Trigonal GaAl3S6 from first principles

GaAl3S6 was derived from GaAl3O6 (R-3; itself made from Al2O3 by substitution) by replacing O by S.

We optimised the atoms and lattice with plane-wave PBEsol in Quantum ESPRESSO, keeping the symmetry. We then ran the hybrid HSE06@PBE (GPAW) on the result. For comparison we relaxed it with the machine-learned potential SevenNet-l3i5.

Computing times, on virtual CPUs of a shared server
Method | k-points | One run
PBEsol (Quantum ESPRESSO) | 5×5×5 | 2.9 min on 2 CPUs
HSE06@PBE (GPAW) | 3×3×3 | not given
SevenNet-l3i5 | n/a | under 1 s on 1 CPU
One run is the wall time to compute the 10-atom cell from scratch, at fixed geometry with those k-points, plus any analysis of its bands, orbitals and charges, which differs between methods.

The HSE06@PBE k-mesh misses a band edge, which was reached by a step of 0.10 eV along the PBEsol bands. The formation energy's elemental references include the S8 molecule.

The crystal is trigonal (R-3). Its primitive cell in JSON:
{"lattice_angstrom": [[2.9977, 1.7307, 5.7536], [-2.9977, 1.7307, 5.7536], [0.0, -3.4615, 5.7536]], "species": ["S", "S", "S", "S", "S", "S", "Al", "Al", "Al", "Ga"], "fractional": [[0.7343, 0.3994, 0.0974], [0.6006, 0.9026, 0.2657], [0.9026, 0.2657, 0.6006], [0.0974, 0.7343, 0.3994], [0.3994, 0.0974, 0.7343], [0.2657, 0.6006, 0.9026], [0.0, 0.0, 0.0], [0.6782, 0.6782, 0.6782], [0.3218, 0.3218, 0.3218], [0.5, 0.5, 0.5]]}

Band gap (eV): PBEsol gives 1.25, HSE06@PBE gives 2.20
Formation energy (eV/atom): PBEsol gives −0.961, SevenNet-l3i5 gives −0.896
Volume per atom (Å³): PBEsol gives 17.91, SevenNet-l3i5 gives 18.47
Bulk modulus (GPa): SevenNet-l3i5 gives 70

In PBEsol the gap is indirect; the valence edge is mainly S p.

At 0 K, SevenNet-l3i5 finds no imaginary vibration in a supercell of 80 atoms.